Relaxed structures: Zr2Pt2GaBi

In Zr2Pt2GaBi, one Ga atom in 4 was replaced by Zn, Ge or Hg. All runs used one cell of 24 atoms, in which the atoms and the lattice relaxed.

Zn substituting for Ga in Zr2Pt2GaBi (I-42d), 1 in 4, relaxed in r2SCAN:
24
Lattice="-3.1772 -3.1811 -6.3455 -3.1772 -3.1811 6.3455 -6.3587 6.3666 0" pbc="T T T"
Pt -4.672 -1.609 -4.779
Pt -8.048 1.595 -4.76
Bi -6.355 -3.18 -3.167
Zr -3.176 -3.174 -3.243
Zn -3.178 0.001 -3.171
Zr -6.341 0.002 -3.104
Pt -7.944 -1.481 -1.588
Pt -1.573 -1.501 -1.566
Pt -11.126 1.488 -1.588
Pt -4.784 1.503 -1.566
Zr -9.535 0.003 -0.071
Zr -3.178 0.001 -0.078
Ga -6.346 -6.355 0.003
Bi -9.53 -3.173 0
Ga -6.364 -0.005 0.003
Bi -9.54 3.18 0
Zr -6.355 -3.18 0.07
Zr -6.358 3.184 0.075
Pt -4.862 -1.57 1.566
Pt -7.845 1.593 1.586
Zr -6.358 -0.005 3.102
Zr -3.193 -3.181 3.241
Bi -9.535 0.003 3.17
Ga -6.358 3.184 3.173

Zn substituting for Ga in Zr2Pt2GaBi (I-42d), 1 in 4, relaxed in PBEsol:
24
Lattice="-3.1557 -3.1593 -6.3022 -3.1557 -3.1593 6.3022 -6.3184 6.3257 0" pbc="T T T"
Pt -4.642 -1.597 -4.747
Pt -7.995 1.586 -4.727
Zr -3.154 -3.15 -3.213
Bi -6.313 -3.158 -3.145
Zr -6.299 0.003 -3.092
Zn -3.157 0.002 -3.148
Pt -7.892 -1.471 -1.577
Pt -1.563 -1.491 -1.556
Pt -11.053 1.481 -1.577
Pt -4.752 1.495 -1.556
Zr -9.472 0.005 -0.062
Zr -3.157 0.002 -0.069
Bi -9.467 -3.149 0.001
Ga -12.621 0.013 0.003
Ga -6.324 -0.003 0.003
Bi -9.478 3.16 0.001
Zr -6.313 -3.158 0.061
Zr -6.317 3.165 0.065
Pt -4.828 -1.559 1.555
Pt -7.794 1.583 1.576
Bi -9.472 0.005 3.149
Zr -6.316 -0.006 3.089
Zr -3.172 -3.159 3.211
Ga -6.317 3.165 3.151

Zn substituting for Ga in Zr2Pt2GaBi (I-42d), 1 in 4, relaxed in HSE06:
24
Lattice="-3.1687 -3.1658 -6.3311 -3.1687 -3.1658 6.3311 -6.349 6.3433 0" pbc="T T T"
Pt -4.677 -1.6 -4.776
Pt -8.016 1.595 -4.746
Bi -6.34 -3.163 -3.162
Zr -3.164 -3.155 -3.239
Ga -9.515 0.009 -3.164
Zn -3.172 0.003 -3.155
Bi -6.346 3.175 -3.164
Zr -6.333 0.008 -3.092
Pt -7.929 -1.487 -1.584
Pt -1.565 -1.509 -1.562
Pt -11.101 1.505 -1.584
Pt -4.778 1.515 -1.562
Zr -9.515 0.009 -0.073
Zr -3.172 0.003 -0.09
Bi -9.511 -3.154 0.003
Ga -12.674 0.016 0
Ga -6.356 0.002 0
Bi -9.519 3.172 0.003
Zr -6.34 -3.163 0.063
Zr -6.346 3.175 0.087
Pt -4.834 -1.56 1.555
Pt -7.845 1.588 1.586
Zr -6.348 -0.005 3.092
Zr -3.179 -3.168 3.239

Ge substituting for Ga in Zr2Pt2GaBi (I-42d), 1 in 4, relaxed in r2SCAN:
24
Lattice="-3.1812 -3.1811 -6.3345 -3.1812 -3.1811 6.3345 -6.3609 6.3607 0" pbc="T T T"
Pt -8.062 1.583 -4.756
Pt -4.659 -1.584 -4.739
Bi -6.362 -3.181 -3.159
Ge -3.181 0 -3.163
Zr -9.536 3.158 -3.236
Zr -6.383 -0.003 -3.098
Pt -7.954 -1.487 -1.585
Pt -1.599 -1.473 -1.589
Pt -11.131 1.485 -1.585
Pt -4.763 1.472 -1.589
Zr -9.543 -0.001 -0.074
Bi -9.541 -3.182 -0.001
Bi -3.183 -3.181 -0.001
Ga -12.717 0.002 0
Ga -6.368 -0.004 0
Zr -3.181 0 -0.036
Zr -6.362 -3.181 0.062
Zr -6.361 3.18 0.051
Pt -4.884 -1.598 1.596
Pt -7.842 1.596 1.579
Zr -6.368 0.021 3.098
Bi -9.543 -0.001 3.158
Zr -9.521 3.182 3.237
Ga -6.361 3.18 3.163

Ge substituting for Ga in Zr2Pt2GaBi (I-42d), 1 in 4, relaxed in PBEsol:
24
Lattice="-3.1607 -3.1606 -6.2917 -3.1607 -3.1606 6.2917 -6.3202 6.32 0" pbc="T T T"
Pt -4.629 -1.572 -4.705
Pt -8.009 1.574 -4.723
Zr -9.475 3.14 -3.207
Bi -6.321 -3.161 -3.139
Zr -6.341 -0.003 -3.084
Ge -3.16 0 -3.142
Pt -7.902 -1.478 -1.575
Pt -1.59 -1.463 -1.581
Pt -11.06 1.477 -1.575
Pt -4.731 1.463 -1.581
Zr -9.481 -0.001 -0.066
Ga -6.317 -6.318 0
Bi -3.162 -3.16 -0.001
Ga -6.325 -0.004 0
Zr -3.16 0 -0.03
Zr -6.321 3.16 0.044
Zr -6.321 -3.161 0.054
Pt -4.853 -1.59 1.587
Pt -7.793 1.585 1.568
Bi -9.481 -0.001 3.138
Zr -6.326 0.019 3.085
Ga -6.321 3.16 3.142
Zr -9.461 3.162 3.208
Bi -6.32 -0.001 6.291

Ge substituting for Ga in Zr2Pt2GaBi (I-42d), 1 in 4, relaxed in HSE06:
24
Lattice="-3.169 -3.1689 -6.3152 -3.169 -3.1689 6.3152 -6.3393 6.3393 0" pbc="T T T"
Pt -4.656 -1.575 -4.721
Pt -8.017 1.581 -4.741
Ge -3.169 0 -3.154
Zr -9.503 3.149 -3.229
Bi -6.338 -3.169 -3.149
Zr -6.361 -0.002 -3.087
Pt -7.924 -1.497 -1.579
Pt -1.599 -1.48 -1.59
Pt -11.091 1.499 -1.579
Pt -4.74 1.48 -1.59
Zr -9.508 0.001 -0.077
Bi -3.17 -3.168 0.001
Ga -12.673 0.004 0
Ga -6.343 -0.002 0
Zr -3.169 0 -0.04
Bi -3.168 3.168 0.001
Zr -6.338 -3.169 0.063
Zr -6.339 3.17 0.053
Pt -4.852 -1.593 1.595
Pt -7.83 1.59 1.574
Bi -9.508 0.001 3.15
Zr -6.344 0.022 3.086
Zr -9.486 3.173 3.228
Ga -6.339 3.17 3.153

Hg substituting for Ga in Zr2Pt2GaBi (I-42d), 1 in 4, relaxed in r2SCAN:
24
Lattice="-3.1869 -3.19 -6.3765 -3.1869 -3.19 6.3765 -6.3721 6.3784 0" pbc="T T T"
Pt -4.725 -1.675 -4.868
Pt -8.06 1.597 -4.768
Zr -9.561 3.182 -3.265
Bi -6.373 -3.19 -3.184
Ga -9.559 -0.001 -3.18
Zr -6.374 0.001 -3.11
Pt -7.967 -1.49 -1.595
Pt -11.152 1.487 -1.595
Pt -4.86 1.552 -1.522
Pt -7.885 4.825 -1.522
Zr -9.559 -0.001 -0.066
Zr -3.186 0 -0.092
Bi -9.559 -3.178 0.001
Ga -12.727 -0.005 0.003
Ga -6.392 0.002 0.003
Bi -9.56 3.175 0.001
Zr -6.373 -3.19 0.053
Zr -6.373 3.189 0.103
Pt -4.835 -1.516 1.508
Pt -7.872 1.591 1.608
Zr -6.371 0.006 3.111
Hg -6.373 -3.19 3.179
Bi -9.559 -0.001 3.181
Zr -9.558 3.186 3.267

Hg substituting for Ga in Zr2Pt2GaBi (I-42d), 1 in 4, relaxed in PBEsol:
24
Lattice="-3.1653 -3.1683 -6.333 -3.1653 -3.1683 6.333 -6.3311 6.3371 0" pbc="T T T"
Pt -4.695 -1.66 -4.833
Pt -8.007 1.588 -4.735
Bi -6.331 -3.168 -3.161
Zr -3.167 -3.171 -3.234
Ga -9.496 0 -3.159
Zr -6.329 0.002 -3.098
Pt -7.913 -1.48 -1.584
Pt -11.079 1.481 -1.584
Pt -4.825 1.543 -1.515
Pt -7.837 4.794 -1.515
Zr -9.496 0 -0.058
Zr -3.165 0 -0.086
Bi -9.496 -3.154 0.001
Zr -6.331 -3.168 0.045
Ga -12.641 -0.003 0.002
Ga -6.351 0.004 0.002
Bi -9.497 3.155 0.001
Zr -6.331 3.169 0.094
Pt -4.801 -1.508 1.5
Pt -7.821 1.581 1.598
Zr -6.329 0.003 3.099
Hg -6.331 -3.168 3.159
Zr -3.167 -3.17 3.235
Bi -9.496 0 3.16

Hg substituting for Ga in Zr2Pt2GaBi (I-42d), 1 in 4, relaxed in r2SCAN+SOC:
24
Lattice="-3.1809 -3.1803 -6.3691 -3.1809 -3.1803 6.3691 -6.3774 6.3763 0" pbc="T T T"
Pt -4.72 -1.664 -4.864
Pt -8.056 1.609 -4.76
Zr -3.181 -3.182 -3.262
Bi -6.366 -3.176 -3.18
Ga -9.554 0.012 -3.174
Bi -6.374 3.192 -3.183
Zr -6.368 0.012 -3.108
Pt -7.96 -1.478 -1.594
Pt -11.149 1.501 -1.594
Pt -4.856 1.556 -1.524
Pt -7.891 4.828 -1.524
Zr -9.554 0.012 -0.069
Zr -3.185 0.004 -0.102
Bi -9.552 -3.159 0.004
Ga -12.719 0.009 0.001
Ga -6.39 0.014 0.001
Bi -9.557 3.183 0.004
Zr -6.366 -3.176 0.052
Zr -6.374 3.192 0.107
Pt -4.831 -1.509 1.505
Pt -7.872 1.595 1.609
Zr -6.369 0.009 3.107
Hg -6.366 -3.176 3.181
Zr -9.56 3.192 3.261

Hg substituting for Ga in Zr2Pt2GaBi (I-42d), 1 in 4, relaxed in HSE06:
24
Lattice="-3.1754 -3.1732 -6.359 -3.1754 -3.1732 6.359 -6.3633 6.359 0" pbc="T T T"
Pt -4.724 -1.658 -4.855
Pt -8.026 1.601 -4.754
Zr -9.536 3.182 -3.259
Bi -6.354 -3.17 -3.175
Ga -9.536 0.009 -3.17
Hg -3.179 0.003 -3.178
Bi -6.36 3.183 -3.18
Zr -6.359 0.011 -3.099
Pt -7.947 -1.491 -1.592
Pt -11.124 1.509 -1.592
Pt -4.845 1.564 -1.522
Pt -7.875 4.802 -1.522
Zr -9.536 0.009 -0.07
Zr -3.179 0.003 -0.102
Bi -9.533 -3.155 0.004
Zr -6.354 -3.17 0.048
Ga -12.693 0.009 0.001
Ga -6.378 0.01 0.001
Bi -9.538 3.174 0.004
Zr -6.36 3.183 0.109
Pt -4.809 -1.509 1.504
Pt -7.869 1.591 1.605
Zr -6.36 0.01 3.1
Zr -9.536 3.181 3.26
